Relaxed structures: InAs

In InAs, a fraction x of the As atoms was replaced by N. Every composition used one cell of 8 atoms with 4 of these sites, and the atoms and the lattice relaxed.

In4As3N (P-43m), relaxed in PBEsol (VASP):
{"group": "P-43m", "cell": {"a": 5.808}, "sites": [["As", "3c", 0, 0.5, 0.5], ["In", "4e", 0.2235, 0.2235, 0.2235], ["N", "1a", 0, 0, 0]]}

In4AsN3 (P-43m), relaxed in PBEsol (VASP):
{"group": "P-43m", "cell": {"a": 5.262}, "sites": [["As", "1a", 0, 0, 0], ["In", "4e", 0.273, 0.273, 0.273], ["N", "3c", 0, 0.5, 0.5]]}
